Relaxed structures from a DFT study of Se on O's site in SiO2 (P3221)

They can include metastable forms and reference structures, such as a clean host or a free molecule. Learned potentials proposed many of the starting structures, and made any amorphous part.

A periodic cell (47 O, 1 Se and 24 Si atoms, charge -1, net moment 1 μB), relaxed in DD-RSH-CAM:
72
Lattice="-4.9196 -8.521 0 -9.8392 0 0 0 0 -10.8317" pbc="T T T"
Si -10.988 -2.08 -10.766
Si -6.065 -2.08 -10.821
O -6.881 -6.364 -10.462
O -11.836 -6.011 -10.347
O -4.677 -1.768 -10.109
O -9.601 -1.816 -10.043
O -9.428 -6.663 -9.737
O -4.475 -6.306 -9.674
O -7.13 -2.499 -9.716
O -2.243 -2.5 -9.684
Si -5.934 -7.054 -9.281
Si -10.876 -6.406 -9.141
Si -3.667 -2.307 -8.994
Si -8.494 -2.175 -8.963
O -7.12 -8.109 -8.635
O -11.4 -7.708 -8.382
O -4.171 -3.7 -8.423
O -10.828 -5.218 -8.084
O -8.923 -3.457 -8.136
O -8.319 -0.948 -7.963
O -3.662 -1.361 -7.711
Se -6.529 -5.629 -7.575
Si -12.349 -8.348 -7.272
Si -2.756 -0.117 -7.267
Si -9.943 -4.239 -7.204
Si -5.001 -4.175 -7.146
O -13.25 -7.237 -6.584
O -10.9 -3.171 -6.523
O -5.814 -2.953 -6.505
O -8.567 -7.594 -6.446
O -1.649 -0.666 -6.233
O -9.202 -5.053 -6.059
O -6.572 -0.506 -6.114
O -3.983 -4.742 -6.038
Si -1.211 -1.99 -5.473
Si -8.667 -6.402 -5.397
Si -3.655 -6.174 -5.42
Si -6.088 -1.844 -5.412
O -9.669 -1.737 -4.719
O -7.341 -6.105 -4.571
O -12.165 -5.985 -4.569
O -4.734 -1.546 -4.641
O -4.807 -6.705 -4.45
O -7.19 -2.353 -4.366
O -2.298 -2.44 -4.402
O -9.74 -6.861 -4.314
Si -3.675 -2.197 -3.658
Si -6.15 -6.526 -3.615
Si -8.595 -2.186 -3.631
Si -11.07 -6.505 -3.545
O -4.245 -3.56 -3.085
O -6.525 -7.896 -2.886
O -11.577 -7.838 -2.852
O -9.039 -3.55 -2.94
O -10.807 -5.377 -2.455
O -5.944 -5.394 -2.512
O -3.442 -1.198 -2.457
O -8.489 -1.087 -2.482
Si -4.995 -4.286 -1.881
Si -9.852 -4.298 -1.781
Si -2.542 -0.075 -1.796
Si -7.548 -0.03 -1.75
O -8.492 -7.557 -1.175
O -5.881 -3.243 -1.064
O -13.365 -7.482 -1
O -3.875 -4.923 -0.956
O -10.762 -3.26 -0.988
O -8.824 -5.01 -0.795
O -6.586 -0.77 -0.722
O -1.613 -0.776 -0.713
Si -8.388 -6.385 -0.088
Si -13.334 -6.185 -0.052

A periodic cell (48 O and 24 Si atoms), relaxed in DD-RSH-CAM:
72
Lattice="-4.9196 -8.521 0 -9.8392 0 0 0 0 -10.8317" pbc="T T T"
O -12.006 -6.064 -10.172
O -7.089 -6.071 -10.166
O -4.637 -1.783 -10.154
O -9.547 -1.838 -10.132
O -9.554 -6.753 -9.713
O -4.623 -6.732 -9.695
O -7.081 -2.51 -9.731
O -2.181 -2.472 -9.733
Si -10.968 -6.487 -9.039
Si -6.047 -6.479 -9.031
Si -8.484 -2.262 -9.028
Si -3.587 -2.219 -9.039
O -11.466 -7.812 -8.315
O -6.524 -7.81 -8.303
O -8.94 -3.602 -8.302
O -4.061 -3.556 -8.321
O -10.844 -5.324 -7.961
O -5.939 -5.306 -7.959
O -3.462 -1.062 -7.951
O -8.36 -1.104 -7.943
Si -7.471 -8.501 -7.227
Si -9.917 -4.257 -7.23
Si -4.996 -4.25 -7.235
Si -7.465 -0.003 -7.227
O -10.828 -3.128 -6.578
O -13.338 -7.465 -6.524
O -8.408 -7.415 -6.542
O -5.898 -3.157 -6.519
O -9.065 -4.956 -6.08
O -4.096 -4.975 -6.141
O -6.545 -0.684 -6.119
O -1.661 -0.674 -6.105
Si -13.46 -6.313 -5.429
Si -8.548 -6.303 -5.41
Si -6.082 -2.029 -5.409
Si -1.172 -2.032 -5.438
O -12.038 -6.071 -4.753
O -7.135 -6.05 -4.723
O -9.636 -1.778 -4.688
O -4.71 -1.761 -4.654
O -7.175 -2.503 -4.353
O -2.251 -2.54 -4.384
O -9.583 -6.787 -4.3
O -4.67 -6.742 -4.311
Si -11.001 -6.519 -3.628
Si -6.082 -6.507 -3.619
Si -8.559 -2.252 -3.616
Si -3.618 -2.275 -3.618
O -6.566 -7.855 -2.933
O -11.505 -7.847 -2.917
O -9.026 -3.602 -2.922
O -4.096 -3.633 -2.943
O -10.873 -5.374 -2.53
O -5.954 -5.381 -2.499
O -3.417 -1.172 -2.487
O -8.397 -1.125 -2.502
Si -9.93 -4.308 -1.819
Si -5.008 -4.298 -1.819
Si -2.514 -0.053 -1.808
Si -7.481 -0.031 -1.805
O -13.329 -7.48 -1.084
O -8.37 -7.517 -1.07
O -10.837 -3.235 -1.081
O -5.907 -3.191 -1.118
O -8.993 -5.027 -0.754
O -4.081 -4.986 -0.722
O -6.54 -0.713 -0.716
O -1.547 -0.72 -0.734
Si -13.431 -6.315 -0.002
Si -8.502 -6.34 -0.008
Si -10.95 -2.066 -0.006
Si -6.042 -2.05 -0.015

A periodic cell (47 O, 1 Se and 24 Si atoms, charge +2), relaxed in HSE06:
72
Lattice="-4.9196 -8.521 0 -9.8392 0 0 0 0 -10.8317" pbc="T T T"
Si -3.662 -6.144 -10.796
Si -10.844 -2.149 -10.692
O -7.159 -6.227 -10.541
O -4.538 -1.681 -10.333
O -12.04 -5.959 -10.167
O -9.585 -6.889 -9.84
O -6.891 -2.608 -9.786
O -9.486 -2.08 -9.807
O -2.153 -2.597 -9.666
O -4.713 -6.383 -9.555
Si -6.261 -6.559 -9.298
Si -10.952 -6.474 -9.11
Si -3.597 -2.183 -9.138
Si -8.198 -2.324 -8.937
O -6.632 -7.777 -8.36
O -4.223 -3.514 -8.44
O -11.456 -7.741 -8.276
O -10.657 -5.225 -8.122
O -8.385 -3.85 -8.08
O -3.533 -1.076 -7.972
O -8.046 -1.271 -7.763
Se -6.974 -5.004 -7.585
Si -7.579 -8.483 -7.231
Si -12.333 -8.441 -7.132
Si -9.857 -4.288 -7.147
Si -5.004 -3.846 -7.11
O -10.597 -2.928 -6.816
O -13.53 -7.481 -6.656
O -8.569 -7.428 -6.529
O -4.385 -5.03 -6.278
O -5.602 -2.635 -6.324
O -1.651 -0.564 -6.144
O -9.256 -4.99 -5.86
O -6.502 -0.285 -5.853
Si -3.785 -6.341 -5.522
Si -10.965 -1.958 -5.546
Si -8.721 -6.419 -5.269
Si -5.972 -1.61 -5.117
O -12.168 -6.018 -4.936
O -2.312 -2.655 -4.707
O -9.637 -1.696 -4.701
O -7.295 -6.193 -4.591
O -4.767 -6.783 -4.352
O -4.61 -1.384 -4.305
O -9.794 -6.903 -4.197
O -7.118 -2.272 -4.216
Si -11.251 -6.449 -3.673
Si -3.492 -2.357 -3.642
Si -8.593 -2.175 -3.567
Si -6.141 -6.597 -3.544
O -4.16 -3.758 -3.207
O -9.026 -3.621 -3.027
O -11.858 -7.709 -2.89
O -6.443 -7.996 -2.825
O -11.146 -5.169 -2.704
O -6.019 -5.424 -2.454
O -2.922 -1.631 -2.335
O -8.611 -1.123 -2.344
Si -10.002 -4.321 -1.96
Si -5.037 -4.261 -1.945
Si -12.627 -8.475 -1.71
Si -2.342 -0.278 -1.707
O -5.894 -3.029 -1.349
O -8.492 -7.89 -1.19
O -9.116 -5.304 -1.063
O -10.69 -3.23 -1.016
O -13.567 -7.448 -0.898
O -4.084 -4.823 -0.763
O -6.648 -0.595 -0.664
O -1.376 -0.695 -0.465
Si -8.647 -6.59 -0.277
Si -5.98 -1.962 -0.156

A periodic cell (47 O, 1 Se and 24 Si atoms, charge -2), relaxed in HSE06:
72
Lattice="-4.9196 -8.521 0 -9.8392 0 0 0 0 -10.8317" pbc="T T T"
Si -13.49 -6.349 -10.806
Si -6.144 -2.046 -10.815
O -11.982 -6.224 -10.226
O -4.648 -1.901 -10.232
O -9.504 -1.677 -10.08
O -9.297 -6.624 -9.795
O -2.133 -2.489 -9.782
O -4.67 -6.917 -9.683
O -7.087 -2.438 -9.563
Si -6.282 -6.873 -9.332
Si -10.758 -6.488 -9.191
Si -3.582 -2.325 -9.113
Si -8.5 -2.085 -8.895
O -11.145 -7.85 -8.376
O -3.946 -3.712 -8.376
O -6.448 -8.156 -8.277
O -10.843 -5.269 -8.108
O -9.116 -3.307 -8.073
O -3.575 -1.196 -7.971
Se -6.688 -5.182 -7.856
O -8.288 -0.883 -7.849
Si -12.185 -8.319 -7.25
Si -10.071 -4.229 -7.177
Si -4.938 -4.096 -7.156
Si -2.643 -0.12 -7.231
O -8.561 -7.502 -6.66
O -13.05 -7.075 -6.722
O -5.596 -2.751 -6.553
O -11.13 -3.283 -6.417
O -9.222 -5 -6.045
O -4.085 -4.766 -5.956
O -1.916 -0.793 -5.956
O -6.485 -0.405 -5.969
Si -8.625 -6.391 -5.49
Si -13.394 -6.189 -5.427
Si -1.411 -2.154 -5.265
Si -6.035 -1.817 -5.33
O -7.171 -6.216 -4.863
O -4.668 -6.96 -4.56
O -12.067 -5.944 -4.555
O -7.282 -2.471 -4.554
O -9.806 -1.871 -4.616
O -9.618 -6.872 -4.312
O -4.814 -1.623 -4.331
O -2.43 -2.66 -4.143
Si -6.06 -6.655 -3.784
Si -8.595 -2.304 -3.648
Si -10.972 -6.521 -3.52
Si -3.789 -2.356 -3.293
O -6.499 -8.04 -3.077
O -8.914 -3.715 -2.959
O -11.495 -7.9 -2.885
O -5.902 -5.438 -2.808
O -4.338 -3.655 -2.623
O -8.403 -1.18 -2.51
O -10.74 -5.436 -2.363
O -3.451 -1.186 -2.229
Si -7.394 -8.511 -1.811
Si -7.541 -0.033 -1.778
Si -9.782 -4.304 -1.718
Si -5.428 -4.542 -1.51
O -13.453 -7.451 -1.179
O -8.241 -7.294 -1.234
O -10.707 -3.096 -1.155
O -6.199 -3.103 -1.163
O -1.476 -0.578 -0.675
O -4.088 -4.944 -0.594
O -6.646 -0.63 -0.58
O -6.474 -5.449 -0.474
O -8.871 -4.841 -0.547
Si -7.944 -6.174 -0.036
Si -10.883 -1.976 -0.018

A periodic cell (47 O, 1 Se and 24 Si atoms, charge +2), relaxed in DD-RSH-CAM:
72
Lattice="-4.9196 -8.521 0 -9.8392 0 0 0 0 -10.8317" pbc="T T T"
Si -3.679 -6.163 -10.783
Si -10.852 -2.195 -10.676
O -7.248 -6.24 -10.498
O -4.604 -1.707 -10.277
O -12.117 -5.94 -10.079
O -9.684 -6.898 -9.93
O -6.966 -2.602 -9.847
O -2.213 -2.582 -9.71
O -9.55 -2.125 -9.729
O -4.786 -6.354 -9.611
Si -6.303 -6.527 -9.306
Si -10.966 -6.44 -9.112
Si -3.614 -2.158 -9.127
Si -8.212 -2.307 -8.943
O -4.207 -3.45 -8.373
O -6.633 -7.708 -8.335
O -11.431 -7.652 -8.21
O -10.557 -5.19 -8.191
O -8.347 -3.796 -8.03
O -3.491 -1.021 -8.022
O -7.989 -1.223 -7.834
Se -6.96 -4.945 -7.602
Si -7.538 -8.479 -7.242
Si -9.816 -4.294 -7.155
Si -12.296 -8.433 -7.137
Si -4.966 -3.847 -7.072
O -10.569 -2.979 -6.77
O -13.486 -7.519 -6.615
O -8.502 -7.465 -6.484
O -4.369 -5.084 -6.335
O -5.556 -2.696 -6.226
O -1.607 -0.618 -6.221
O -9.234 -5.046 -5.913
O -6.472 -0.343 -5.898
Si -1.146 -1.985 -5.559
Si -3.815 -6.368 -5.527
Si -8.74 -6.446 -5.271
Si -5.987 -1.63 -5.101
O -12.251 -6.03 -4.877
O -2.391 -2.607 -4.777
O -9.719 -1.735 -4.649
O -7.378 -6.218 -4.51
O -4.862 -6.778 -4.428
O -9.874 -6.894 -4.273
O -7.186 -2.228 -4.254
O -4.676 -1.396 -4.239
Si -11.271 -6.414 -3.673
Si -3.499 -2.323 -3.651
Si -8.621 -2.136 -3.56
Si -6.164 -6.572 -3.542
O -4.114 -3.709 -3.168
O -9.003 -3.551 -2.953
O -6.412 -7.921 -2.751
O -11.838 -7.629 -2.824
O -11.091 -5.113 -2.772
O -5.97 -5.377 -2.517
O -2.845 -1.588 -2.41
O -8.592 -1.044 -2.399
Si -9.968 -4.33 -1.958
Si -4.991 -4.266 -1.954
Si -12.595 -8.464 -1.707
Si -2.289 -0.285 -1.705
O -5.835 -3.077 -1.308
O -9.112 -5.4 -1.155
O -8.438 -7.957 -1.138
O -10.637 -3.308 -0.941
O -13.498 -7.488 -0.826
O -4.06 -4.896 -0.819
O -6.628 -0.661 -0.73
O -1.336 -0.77 -0.503
Si -8.679 -6.639 -0.299
Si -5.992 -1.996 -0.163

A periodic cell (47 O, 1 Se and 24 Si atoms, charge -2), relaxed in DD-RSH-CAM:
72
Lattice="-4.9196 -8.521 0 -9.8392 0 0 0 0 -10.8317" pbc="T T T"
Si -13.488 -6.39 -10.788
Si -6.169 -2.087 -10.807
O -12.013 -6.233 -10.167
O -4.719 -1.923 -10.168
O -9.585 -1.689 -10.012
O -9.325 -6.586 -9.847
O -2.204 -2.468 -9.842
O -4.702 -6.917 -9.7
O -7.169 -2.428 -9.61
Si -6.286 -6.866 -9.32
Si -10.748 -6.447 -9.192
Si -3.601 -2.292 -9.111
Si -8.526 -2.056 -8.886
O -11.117 -7.76 -8.323
O -3.925 -3.643 -8.328
O -6.443 -8.105 -8.247
O -10.784 -5.204 -8.159
O -9.103 -3.235 -8.001
O -3.541 -1.145 -8.015
Se -6.646 -5.138 -7.878
O -8.231 -0.833 -7.913
Si -12.148 -8.312 -7.252
Si -10.034 -4.22 -7.176
Si -2.616 -0.121 -7.232
Si -4.898 -4.084 -7.141
O -13.019 -7.13 -6.652
O -8.5 -7.528 -6.61
O -5.555 -2.793 -6.48
O -11.083 -3.337 -6.36
O -9.192 -5.045 -6.106
O -4.051 -4.815 -6.007
O -1.9 -0.864 -6.014
O -6.452 -0.458 -6.024
Si -8.635 -6.403 -5.488
Si -13.411 -6.212 -5.419
Si -1.435 -2.188 -5.264
Si -6.059 -1.836 -5.323
O -7.23 -6.209 -4.797
O -4.734 -6.919 -4.596
O -7.356 -2.428 -4.613
O -9.879 -1.882 -4.556
O -12.133 -5.972 -4.506
O -9.688 -6.845 -4.373
O -4.901 -1.659 -4.272
O -2.514 -2.653 -4.204
Si -6.08 -6.622 -3.776
Si -8.617 -2.26 -3.661
Si -10.988 -6.493 -3.526
Si -3.818 -2.355 -3.294
O -6.488 -7.986 -3.047
O -8.897 -3.634 -2.927
O -11.47 -7.834 -2.827
O -5.865 -5.412 -2.826
O -4.336 -3.618 -2.566
O -8.361 -1.121 -2.576
O -10.699 -5.379 -2.436
O -3.41 -1.171 -2.298
Si -7.504 -0.036 -1.78
Si -2.451 -0.006 -1.824
Si -9.753 -4.291 -1.74
Si -5.418 -4.577 -1.501
O -8.213 -7.354 -1.199
O -13.4 -7.509 -1.112
O -6.177 -3.177 -1.095
O -10.658 -3.133 -1.097
O -1.463 -0.638 -0.73
O -4.097 -5.029 -0.621
O -8.84 -4.893 -0.633
O -6.625 -0.707 -0.638
O -6.47 -5.514 -0.516
Si -7.942 -6.19 -0.07
Si -10.902 -1.996 -0.015

A periodic cell (47 O, 1 Se and 24 Si atoms, charge -1, atomic moments summing to 0.5 μB), relaxed in r2SCAN:
72
Lattice="-4.9196 -8.521 0 -9.8392 0 0 0 0 -10.8317" pbc="T T T"
Si -10.96 -2.051 -10.776
Si -6.039 -2.035 -10.813
O -6.814 -6.361 -10.503
O -11.765 -6.009 -10.408
O -4.589 -1.74 -10.171
O -9.507 -1.801 -10.131
O -9.363 -6.675 -9.67
O -4.388 -6.342 -9.61
O -7.041 -2.508 -9.638
O -2.154 -2.526 -9.626
Si -5.896 -7.085 -9.274
Si -10.865 -6.45 -9.14
Si -3.631 -2.325 -8.998
Si -8.474 -2.211 -8.963
O -7.12 -8.172 -8.672
O -4.181 -3.743 -8.472
O -11.423 -7.804 -8.449
O -8.971 -3.537 -8.21
O -10.908 -5.292 -8.014
O -8.382 -1.013 -7.886
O -3.687 -1.398 -7.671
Se -6.56 -5.644 -7.601
Si -12.388 -8.356 -7.273
Si -2.789 -0.107 -7.263
Si -10.006 -4.241 -7.201
Si -5.043 -4.163 -7.166
O -13.295 -7.183 -6.651
O -10.963 -3.108 -6.578
O -5.88 -2.899 -6.572
O -8.644 -7.537 -6.513
O -1.683 -0.582 -6.154
O -9.243 -4.985 -5.991
O -4.014 -4.678 -6.005
O -6.597 -0.434 -6.047
Si -1.195 -1.951 -5.46
Si -8.66 -6.371 -5.395
Si -3.635 -6.139 -5.431
Si -6.068 -1.813 -5.409
O -9.59 -1.722 -4.776
O -4.651 -1.53 -4.703
O -7.275 -6.078 -4.632
O -12.081 -5.962 -4.642
O -4.733 -6.724 -4.394
O -2.214 -2.451 -4.313
O -7.11 -2.375 -4.296
O -9.658 -6.891 -4.239
Si -6.134 -6.559 -3.615
Si -8.572 -2.229 -3.627
Si -3.659 -2.23 -3.649
Si -11.055 -6.547 -3.548
O -4.279 -3.626 -3.151
O -6.561 -7.972 -2.951
O -9.056 -3.636 -3.005
O -11.617 -7.918 -2.927
O -5.986 -5.45 -2.447
O -10.856 -5.443 -2.39
O -3.509 -1.261 -2.377
O -8.539 -1.16 -2.413
Si -5.034 -4.28 -1.879
Si -9.885 -4.309 -1.782
Si -2.589 -0.078 -1.793
Si -7.594 -0.033 -1.75
O -8.537 -7.499 -1.22
O -13.424 -7.415 -1.079
O -10.817 -3.208 -1.065
O -5.937 -3.177 -1.122
O -3.891 -4.832 -0.893
O -8.836 -4.938 -0.726
O -1.634 -0.706 -0.658
O -6.611 -0.684 -0.649
Si -8.362 -6.353 -0.075
Si -13.31 -6.151 -0.055
